Relaxed structures: Hf3NbC4

In Hf3NbC4, one C atom in 16 (next to 4 Hf and 2 Nb) was replaced by O or Si. All runs used one cell of 32 atoms, in which the atoms and the lattice relaxed.

Hf3NbC4 (Cmmm), relaxed in PBEsol:
{"group": "Cmmm", "cell": {"a": 6.457, "b": 9.119, "c": 3.228}, "sites": [["C", "4h", 0.2446, 0.5, 0.5], ["C", "4i", 0, 0.253, 0], ["Hf", "2a", 0, 0, 0], ["Hf", "4f", 0.25, 0.25, 0.5], ["Nb", "2b", 0, 0.5, 0]]}

Hf3NbC4 (Cmmm), relaxed in HSE06:
{"group": "Cmmm", "cell": {"a": 6.495, "b": 9.164, "c": 3.244}, "sites": [["C", "4h", 0.2437, 0.5, 0.5], ["C", "4i", 0, 0.2535, 0], ["Hf", "2a", 0, 0, 0], ["Hf", "4f", 0.25, 0.25, 0.5], ["Nb", "2b", 0, 0.5, 0]]}

Hf3NbC4 (Cmmm), relaxed in HSE12s:
{"group": "Cmmm", "cell": {"a": 6.492, "b": 9.161, "c": 3.242}, "sites": [["C", "4h", 0.2434, 0.5, 0.5], ["C", "4i", 0, 0.2537, 0], ["Hf", "2a", 0, 0, 0], ["Hf", "4f", 0.25, 0.25, 0.5], ["Nb", "2b", 0, 0.5, 0]]}

O substituting for C (next to 4 Hf and 2 Nb) in Hf3NbC4 (Cmmm), 1 in 16, relaxed in r2SCAN:
{"group": "Imm2", "cell": {"a": 9.177, "b": 13.005, "c": 6.515}, "sites": [["C", "2a", 0, 0, 0.2539], ["C", "2b", 0, 0.5, 0.254], ["C", "2b", 0, 0.5, 0.745], ["C", "4d", 0, 0.2485, 0.255], ["C", "4d", 0, 0.2496, 0.7442], ["C", "8e", 0.2447, 0.1247, 0.5012], ["C", "8e", 0.2493, 0.3761, 0.498], ["Hf", "4c", 0.2458, 0.5, 0.2522], ["Hf", "4c", 0.2481, 0, 0.2524], ["Hf", "4d", 0, 0.1271, 0.0043], ["Hf", "4d", 0, 0.3755, 0.0001], ["Hf", "8e", 0.2472, 0.2487, 0.7482], ["Nb", "4d", 0, 0.1357, 0.4848], ["Nb", "4d", 0, 0.3778, 0.5029], ["O", "2a", 0, 0, 0.7656]]}

O substituting for C (next to 4 Hf and 2 Nb) in Hf3NbC4 (Cmmm), 1 in 16, relaxed in PBEsol:
{"group": "Imm2", "cell": {"a": 9.113, "b": 12.911, "c": 6.467}, "sites": [["C", "2a", 0, 0, 0.2546], ["C", "2b", 0, 0.5, 0.2546], ["C", "2b", 0, 0.5, 0.7448], ["C", "4d", 0, 0.2489, 0.2554], ["C", "4d", 0, 0.2498, 0.7441], ["C", "8e", 0.2449, 0.1247, 0.501], ["C", "8e", 0.2489, 0.3759, 0.4983], ["Hf", "4c", 0.2464, 0.5, 0.2517], ["Hf", "4c", 0.2486, 0, 0.2517], ["Hf", "4d", 0, 0.1271, 0.0043], ["Hf", "4d", 0, 0.3754, 0.0003], ["Hf", "8e", 0.2477, 0.2489, 0.7487], ["Nb", "4d", 0, 0.1343, 0.4866], ["Nb", "4d", 0, 0.3772, 0.5022], ["O", "2a", 0, 0, 0.7616]]}

O substituting for C (next to 4 Hf and 2 Nb) in Hf3NbC4 (Cmmm), 1 in 16, relaxed in HSE06:
{"group": "Imm2", "cell": {"a": 9.159, "b": 12.982, "c": 6.505}, "sites": [["C", "2a", 0, 0, 0.2549], ["C", "2b", 0, 0.5, 0.2552], ["C", "2b", 0, 0.5, 0.7436], ["C", "4d", 0, 0.2484, 0.2562], ["C", "4d", 0, 0.2497, 0.743], ["C", "8e", 0.2439, 0.1248, 0.5011], ["C", "8e", 0.2487, 0.3761, 0.4981], ["Hf", "4c", 0.2462, 0.5, 0.2522], ["Hf", "4c", 0.2479, 0, 0.2525], ["Hf", "4d", 0, 0.127, 0.0042], ["Hf", "4d", 0, 0.3755, 0], ["Hf", "8e", 0.2472, 0.2488, 0.7481], ["Nb", "4d", 0, 0.1363, 0.4846], ["Nb", "4d", 0, 0.3781, 0.503], ["O", "2a", 0, 0, 0.7659]]}

O substituting for C (next to 4 Hf and 2 Nb) in Hf3NbC4 (Cmmm), 1 in 16, relaxed in HSE12s:
{"group": "Imm2", "cell": {"a": 9.152, "b": 12.975, "c": 6.502}, "sites": [["C", "2a", 0, 0, 0.2552], ["C", "2b", 0, 0.5, 0.2555], ["C", "2b", 0, 0.5, 0.7433], ["C", "4d", 0, 0.2484, 0.2566], ["C", "4d", 0, 0.2497, 0.7426], ["C", "8e", 0.2437, 0.1248, 0.5011], ["C", "8e", 0.2485, 0.3761, 0.4981], ["Hf", "4c", 0.2465, 0.5, 0.2522], ["Hf", "4c", 0.2479, 0, 0.2525], ["Hf", "4d", 0, 0.1269, 0.004], ["Hf", "4d", 0, 0.3755, 0.0001], ["Hf", "8e", 0.2472, 0.2488, 0.7481], ["Nb", "4d", 0, 0.1363, 0.4845], ["Nb", "4d", 0, 0.3781, 0.5029], ["O", "2a", 0, 0, 0.7664]]}

Si substituting for C (next to 4 Hf and 2 Nb) in Hf3NbC4 (Cmmm), 1 in 16, relaxed in r2SCAN:
{"group": "Imm2", "cell": {"a": 9.276, "b": 13.122, "c": 6.571}, "sites": [["C", "2a", 0, 0, 0.2532], ["C", "2b", 0, 0.5, 0.2547], ["C", "2b", 0, 0.5, 0.7448], ["C", "4d", 0, 0.2517, 0.7447], ["C", "4d", 0, 0.2528, 0.2545], ["C", "8e", 0.2455, 0.3746, 0.5019], ["C", "8e", 0.249, 0.1257, 0.498], ["Hf", "4c", 0.2349, 0.5, 0.2518], ["Hf", "4c", 0.2487, 0, 0.2509], ["Hf", "4d", 0, 0.1316, 0.0138], ["Hf", "4d", 0, 0.3752, 0.9958], ["Hf", "8e", 0.2476, 0.2494, 0.7497], ["Nb", "4d", 0, 0.134, 0.4875], ["Nb", "4d", 0, 0.3752, 0.5042], ["Si", "2a", 0, 0, 0.7427]]}

Si substituting for C (next to 4 Hf and 2 Nb) in Hf3NbC4 (Cmmm), 1 in 16, relaxed in PBEsol:
{"group": "Imm2", "cell": {"a": 9.21, "b": 13.028, "c": 6.523}, "sites": [["C", "2a", 0, 0, 0.2537], ["C", "2b", 0, 0.5, 0.2552], ["C", "2b", 0, 0.5, 0.7446], ["C", "4d", 0, 0.2516, 0.7446], ["C", "4d", 0, 0.2532, 0.2547], ["C", "8e", 0.2458, 0.3747, 0.5016], ["C", "8e", 0.2485, 0.1255, 0.4983], ["Hf", "4c", 0.2347, 0.5, 0.2518], ["Hf", "4c", 0.2485, 0, 0.2509], ["Hf", "4d", 0, 0.1321, 0.0142], ["Hf", "4d", 0, 0.3753, 0.9957], ["Hf", "8e", 0.2475, 0.2493, 0.7497], ["Nb", "4d", 0, 0.1346, 0.4867], ["Nb", "4d", 0, 0.3753, 0.5041], ["Si", "2a", 0, 0, 0.7424]]}

Si substituting for C (next to 4 Hf and 2 Nb) in Hf3NbC4 (Cmmm), 1 in 16, relaxed in HSE06:
{"group": "Imm2", "cell": {"a": 9.259, "b": 13.1, "c": 6.56}, "sites": [["C", "2a", 0, 0, 0.2543], ["C", "2b", 0, 0.5, 0.2562], ["C", "2b", 0, 0.5, 0.7435], ["C", "4d", 0, 0.2516, 0.7433], ["C", "4d", 0, 0.2528, 0.2557], ["C", "8e", 0.2448, 0.3746, 0.5019], ["C", "8e", 0.2483, 0.1257, 0.498], ["Hf", "4c", 0.2349, 0.5, 0.252], ["Hf", "4c", 0.2486, 0, 0.2511], ["Hf", "4d", 0, 0.1315, 0.0137], ["Hf", "4d", 0, 0.3752, 0.9958], ["Hf", "8e", 0.2477, 0.2495, 0.7496], ["Nb", "4d", 0, 0.1345, 0.4875], ["Nb", "4d", 0, 0.3754, 0.5042], ["Si", "2a", 0, 0, 0.7415]]}

Si substituting for C (next to 4 Hf and 2 Nb) in Hf3NbC4 (Cmmm), 1 in 16, relaxed in HSE12s:
{"group": "Imm2", "cell": {"a": 9.256, "b": 13.093, "c": 6.557}, "sites": [["C", "2a", 0, 0, 0.2545], ["C", "2b", 0, 0.5, 0.2565], ["C", "2b", 0, 0.5, 0.7432], ["C", "4d", 0, 0.2516, 0.7429], ["C", "4d", 0, 0.2527, 0.256], ["C", "8e", 0.2446, 0.3746, 0.502], ["C", "8e", 0.2482, 0.1258, 0.498], ["Hf", "4c", 0.2349, 0.5, 0.252], ["Hf", "4c", 0.2486, 0, 0.2511], ["Hf", "4d", 0, 0.1314, 0.0137], ["Hf", "4d", 0, 0.3752, 0.9958], ["Hf", "8e", 0.2477, 0.2495, 0.7496], ["Nb", "4d", 0, 0.1346, 0.4874], ["Nb", "4d", 0, 0.3754, 0.5043], ["Si", "2a", 0, 0, 0.7412]]}
